Relaxed structures: AuSnSb

Hydrostatic pressure was applied to AuSnSb. The atoms and the lattice relaxed at each pressure.

AuSnSb (P3m1), relaxed in r2SCAN (our DFT code):
{"group": "P3m1", "cell": {"a": 4.128, "c": 5.062}, "sites": [["Au", "1a", 0, 0, 0.0022], ["Sb", "1c", "2/3", "1/3", 0.7158], ["Sn", "1b", "1/3", "2/3", 0.2958]]}

AuSnSb (P3m1), relaxed in LDA (GPAW):
{"group": "P3m1", "cell": {"a": 4.043, "c": 5.019}, "sites": [["Au", "1a", 0, 0, 0.0027], ["Sb", "1c", "2/3", "1/3", 0.715], ["Sn", "1b", "1/3", "2/3", 0.2961]]}

AuSnSb (P3m1), relaxed in MS-PBEl (VASP):
{"group": "P3m1", "cell": {"a": 4.134, "c": 5.0}, "sites": [["Au", "1a", 0, 0, 0.0001], ["Sb", "1c", "2/3", "1/3", 0.7244], ["Sn", "1b", "1/3", "2/3", 0.2893]]}

AuSnSb (P3m1), relaxed in r2SCAN+SOC (our DFT code):
{"group": "P3m1", "cell": {"a": 4.113, "c": 5.091}, "sites": [["Au", "1a", 0, 0, 0.0026], ["Sb", "1c", "2/3", "1/3", 0.7205], ["Sn", "1b", "1/3", "2/3", 0.2906]]}

AuSnSb (P3m1), relaxed in HSE06 (our DFT code):
{"group": "P3m1", "cell": {"a": 4.15, "c": 4.999}, "sites": [["Au", "1a", 0, 0, 0.9997], ["Sb", "1c", "2/3", "1/3", 0.7219], ["Sn", "1b", "1/3", "2/3", 0.2922]]}

AuSnSb (P3m1), relaxed in HSE12s (our DFT code):
{"group": "P3m1", "cell": {"a": 4.148, "c": 4.996}, "sites": [["Au", "1a", 0, 0, 0.9996], ["Sb", "1c", "2/3", "1/3", 0.7206], ["Sn", "1b", "1/3", "2/3", 0.2937]]}

AuSnSb (P3m1), relaxed in vdW-DF-cx (SIESTA):
{"group": "P3m1", "cell": {"a": 4.164, "c": 4.986}, "sites": [["Au", "1a", 0, 0, 0.0032], ["Sb", "1c", "2/3", "1/3", 0.7136], ["Sn", "1b", "1/3", "2/3", 0.2971]]}

AuSnSb (P3m1), at 1.5 GPa, relaxed in r2SCAN (our DFT code):
{"group": "P3m1", "cell": {"a": 4.083, "c": 5.058}, "sites": [["Au", "1a", 0, 0, 0.003], ["Sb", "1c", "2/3", "1/3", 0.7108], ["Sn", "1b", "1/3", "2/3", 0.3]]}

AuSnSb (P3m1), at 1.5 GPa, relaxed in PBEsol (our DFT code):
{"group": "P3m1", "cell": {"a": 4.068, "c": 4.995}, "sites": [["Au", "1a", 0, 0, 0.0023], ["Sb", "1c", "2/3", "1/3", 0.7134], ["Sn", "1b", "1/3", "2/3", 0.298]]}

AuSnSb (P3m1), at 1.5 GPa, relaxed in LDA (GPAW):
{"group": "P3m1", "cell": {"a": 4.01, "c": 5.004}, "sites": [["Au", "1a", 0, 0, 0.0033], ["Sb", "1c", "2/3", "1/3", 0.7116], ["Sn", "1b", "1/3", "2/3", 0.2989]]}

AuSnSb (P3m1), at 1.5 GPa, relaxed in MS-PBEl (VASP):
{"group": "P3m1", "cell": {"a": 4.095, "c": 4.977}, "sites": [["Au", "1a", 0, 0, 0.0011], ["Sb", "1c", "2/3", "1/3", 0.7197], ["Sn", "1b", "1/3", "2/3", 0.2929]]}

AuSnSb (P3m1), at 1.5 GPa, relaxed in r2SCAN+SOC (our DFT code):
{"group": "P3m1", "cell": {"a": 4.072, "c": 5.074}, "sites": [["Au", "1a", 0, 0, 0.0032], ["Sb", "1c", "2/3", "1/3", 0.7152], ["Sn", "1b", "1/3", "2/3", 0.2954]]}

AuSnSb (P3m1), at 1.5 GPa, relaxed in HSE06 (our DFT code):
{"group": "P3m1", "cell": {"a": 4.114, "c": 4.975}, "sites": [["Au", "1a", 0, 0, 0.0004], ["Sb", "1c", "2/3", "1/3", 0.7175], ["Sn", "1b", "1/3", "2/3", 0.2959]]}

AuSnSb (P3m1), at 1.5 GPa, relaxed in vdW-DF-cx (SIESTA):
{"group": "P3m1", "cell": {"a": 4.118, "c": 4.989}, "sites": [["Au", "1a", 0, 0, 0.004], ["Sb", "1c", "2/3", "1/3", 0.7094], ["Sn", "1b", "1/3", "2/3", 0.3004]]}

AuSnSb (P3m1), at 3 GPa, relaxed in r2SCAN (our DFT code):
{"group": "P3m1", "cell": {"a": 4.051, "c": 5.043}, "sites": [["Au", "1a", 0, 0, 0.0034], ["Sb", "1c", "2/3", "1/3", 0.7079], ["Sn", "1b", "1/3", "2/3", 0.3025]]}

AuSnSb (P3m1), at 3 GPa, relaxed in PBEsol (our DFT code):
{"group": "P3m1", "cell": {"a": 4.026, "c": 5.003}, "sites": [["Au", "1a", 0, 0, 0.003], ["Sb", "1c", "2/3", "1/3", 0.7097], ["Sn", "1b", "1/3", "2/3", 0.301]]}

AuSnSb (P3m1), at 3 GPa, relaxed in LDA (GPAW):
{"group": "P3m1", "cell": {"a": 3.983, "c": 4.987}, "sites": [["Au", "1a", 0, 0, 0.0037], ["Sb", "1c", "2/3", "1/3", 0.709], ["Sn", "1b", "1/3", "2/3", 0.3011]]}

AuSnSb (P3m1), at 3 GPa, relaxed in MS-PBEl (VASP):
{"group": "P3m1", "cell": {"a": 4.058, "c": 4.97}, "sites": [["Au", "1a", 0, 0, 0.002], ["Sb", "1c", "2/3", "1/3", 0.7162], ["Sn", "1b", "1/3", "2/3", 0.2955]]}

AuSnSb (P3m1), at 3 GPa, relaxed in r2SCAN+SOC (our DFT code):
{"group": "P3m1", "cell": {"a": 4.04, "c": 5.056}, "sites": [["Au", "1a", 0, 0, 0.0036], ["Sb", "1c", "2/3", "1/3", 0.7118], ["Sn", "1b", "1/3", "2/3", 0.2984]]}

AuSnSb (P3m1), at 3 GPa, relaxed in HSE06 (our DFT code):
{"group": "P3m1", "cell": {"a": 4.083, "c": 4.955}, "sites": [["Au", "1a", 0, 0, 0.0009], ["Sb", "1c", "2/3", "1/3", 0.7144], ["Sn", "1b", "1/3", "2/3", 0.2985]]}

AuSnSb (P3m1), at 3 GPa, relaxed in vdW-DF-cx (SIESTA):
{"group": "P3m1", "cell": {"a": 4.068, "c": 5.02}, "sites": [["Au", "1a", 0, 0, 0.0047], ["Sb", "1c", "2/3", "1/3", 0.706], ["Sn", "1b", "1/3", "2/3", 0.3031]]}

AuSnSb (P3m1), at 6 GPa, relaxed in r2SCAN (our DFT code):
{"group": "P3m1", "cell": {"a": 3.998, "c": 5.013}, "sites": [["Au", "1a", 0, 0, 0.0041], ["Sb", "1c", "2/3", "1/3", 0.7041], ["Sn", "1b", "1/3", "2/3", 0.3056]]}

AuSnSb (P3m1), at 6 GPa, relaxed in PBEsol (our DFT code):
{"group": "P3m1", "cell": {"a": 3.97, "c": 4.984}, "sites": [["Au", "1a", 0, 0, 0.0038], ["Sb", "1c", "2/3", "1/3", 0.7059], ["Sn", "1b", "1/3", "2/3", 0.3041]]}

AuSnSb (P3m1), at 6 GPa, relaxed in LDA (GPAW):
{"group": "P3m1", "cell": {"a": 3.935, "c": 4.959}, "sites": [["Au", "1a", 0, 0, 0.0042], ["Sb", "1c", "2/3", "1/3", 0.7053], ["Sn", "1b", "1/3", "2/3", 0.3043]]}

AuSnSb (P3m1), at 6 GPa, relaxed in MS-PBEl (VASP):
{"group": "P3m1", "cell": {"a": 3.99, "c": 4.972}, "sites": [["Au", "1a", 0, 0, 0.003], ["Sb", "1c", "2/3", "1/3", 0.7104], ["Sn", "1b", "1/3", "2/3", 0.3004]]}

AuSnSb (P3m1), at 6 GPa, relaxed in r2SCAN+SOC (our DFT code):
{"group": "P3m1", "cell": {"a": 3.988, "c": 5.02}, "sites": [["Au", "1a", 0, 0, 0.0042], ["Sb", "1c", "2/3", "1/3", 0.7073], ["Sn", "1b", "1/3", "2/3", 0.3023]]}

AuSnSb (P3m1), at 6 GPa, relaxed in HSE06 (our DFT code):
{"group": "P3m1", "cell": {"a": 4.028, "c": 4.925}, "sites": [["Au", "1a", 0, 0, 0.0019], ["Sb", "1c", "2/3", "1/3", 0.7094], ["Sn", "1b", "1/3", "2/3", 0.3025]]}

AuSnSb (P3m1), at 6 GPa, relaxed in HSE12s (our DFT code):
{"group": "P3m1", "cell": {"a": 4.027, "c": 4.923}, "sites": [["Au", "1a", 0, 0, 0.0019], ["Sb", "1c", "2/3", "1/3", 0.7084], ["Sn", "1b", "1/3", "2/3", 0.3035]]}

AuSnSb (P3m1), at 6 GPa, relaxed in vdW-DF-cx (SIESTA):
{"group": "P3m1", "cell": {"a": 4.0, "c": 5.027}, "sites": [["Au", "1a", 0, 0, 0.0055], ["Sb", "1c", "2/3", "1/3", 0.7019], ["Sn", "1b", "1/3", "2/3", 0.3064]]}
